Crystal record: ZnGeSe3 (R-3)

This crystal was modelled from ZnGeO3 (R-3) by replacing O by Se.

The geometry is from HSE06 (our DFT code, 420 eV cutoff) under symmetry constraints. Single-point runs followed with revTPSS (VASP). Values from r2SCAN (our DFT code) and the machine-learned potential MACE-MPA-0 follow a separate relaxation.

Computing times, on virtual CPUs of a shared AMD EPYC server
Method | k-points | One run
HSE06 (our DFT code) | 7×7×7 | 52 s on 16 CPUs
HSE06 (VASP) | 3×3×3 | not given
r2SCAN (our DFT code) | 7×7×7 | 2 min on 1 CPU
revTPSS (VASP) | 7×7×7 | not given
MGGAC (VASP) | 7×7×7 | not given
MACE-MPA-0 | n/a | under 1 s on 1 CPU
One run is the wall time to compute the 10-atom cell from scratch, at fixed geometry with those k-points, plus any analysis of its bands, orbitals and charges, which differs between methods. Semilocal runs correct the energies, forces and stresses of HSE06 (VASP) for a coarse k-mesh, and a single run's time leaves them out.

An atom moved by 1.0 Å as the cell relaxed, so its bonds may not be those that it was built with.

data_ZnGeSe3
_symmetry_space_group_name_H-M 'R-3'
_symmetry_Int_Tables_number 148
_cell_length_a 6.442
_cell_length_b 6.442
_cell_length_c 20.14
_cell_angle_alpha 90
_cell_angle_beta 90
_cell_angle_gamma 120
loop_
_atom_site_label
_atom_site_fract_x
_atom_site_fract_y
_atom_site_fract_z
Se1 0.0367 0.3312 0.2569
Zn1 0 0 0.0759
Ge1 0 0 0.3338

At 0 K, PBEsol in our DFT code finds no imaginary vibration at the zone centre.

Band gap (eV): HSE06 gives 0.70, r2SCAN gives 0.24, revTPSS gives 0.10
Formation energy (eV/atom): HSE06 gives −0.317, r2SCAN gives −0.321, MACE-MPA-0 gives −0.257
Volume per atom (Å³): HSE06 gives 24.13, r2SCAN gives 23.39, MACE-MPA-0 gives 25.13
Bulk modulus (GPa): MACE-MPA-0 gives 27
Shear modulus (GPa): MACE-MPA-0 gives 9
Highest phonon at Γ (cm⁻¹): MACE-MPA-0 gives 220

In HSE06 the gap is indirect; the conduction edge is mainly Ge s, Se s and Se p. MGGAC in the program VASP disagrees on the band gap, giving 1.00 eV. Local-orbital LDA in the program CP2K disagrees on the volume per atom, giving 21.49 Å³.